Crystal record: MgEu2Ga2 (P4/mbm)

The starting structure is that of MgDy2Si2 (P4/mbm), with Dy replaced by Eu, and Si replaced by Ga.

VASP relaxed the atoms and the lattice in PBE+U, with PBE PAW potentials (Mg, Ga_d, Eu), a 520 eV cutoff, Gaussian smearing of 0.1 eV, U = 6 eV on Eu f and 4×4×6 k-points along the computed cell's own vectors. The spins are collinear and spin–orbit coupling is left out, so no moment has an orbital part. An atom's moment is the part within a sphere round it, so the atoms' moments needn't add up to the cell's. In a test, a search of spin orders like the one below ended with antiparallel spins for three in four known antiferromagnets, and with parallel ones for seven in eight ferromagnets.

Computing times, on virtual CPUs of a shared Intel Xeon server
Method | k-points | Work | Runs | Total CPU time
PBE+U (VASP) | 4×4×6 | 1 cell of 10 atoms, relaxed | 7 | 29 h
A total includes any relaxation, mostly from another method's geometry, and further runs for band edges, spin states, other properties or references, whose cells and meshes can differ.

The PBE+U formation energy is against the pure elements, each relaxed by the same method, and has no fitted corrections. In a test on known compounds, such values lay typically 0.05 eV per atom from measured enthalpies, and over 0.18 in one case of ten. It doesn't show whether the crystal is stable against other compounds.

The crystal is tetragonal (P4/mbm). Its 10-atom cell in JSON:
{"lattice_angstrom": [[7.6275, 0.0, 0.0], [0.0, 7.6275, 0.0], [0.0, 0.0, 4.8155]], "species": ["Mg", "Mg", "Ga", "Ga", "Ga", "Ga", "Eu", "Eu", "Eu", "Eu"], "fractional": [[0.0, 0.0, 0.0], [0.5, 0.5, 0.0], [0.3765, 0.8765, 0.0], [0.6235, 0.1235, 0.0], [0.1235, 0.3765, 0.0], [0.8765, 0.6235, 0.0], [0.6747, 0.8253, 0.5], [0.3253, 0.1747, 0.5], [0.8253, 0.3253, 0.5], [0.1747, 0.6747, 0.5]]}

Spin moments in μB, in the same order of atoms:
PBE+U: 0.01 0.01 0.06 0.06 0.06 0.06 6.81 6.81 6.81 6.81

Net spin moment of the 10-atom cell: PBE+U gives 30.81 μB
Formation energy: PBE+U gives −0.328 eV/atom
Volume: PBE+U gives 28.02 Å³ per atom

In PBE+U the state given has parallel spins, and no gap or one of under 0.1 eV. Its spins started with sizes of 7 μB on Eu. The crystal was first relaxed from a start with parallel spins, and two other patterns of signs were then tried at that geometry. The first state is the one given. The nearest other had antiparallel spins that cancel, and lay 49 meV per atom of Eu above it. An order that wasn't tried may lie lower. The relaxation kept the symmetry of the atoms and their starting spins. Any distortions of under 0.02 Å were then averaged out.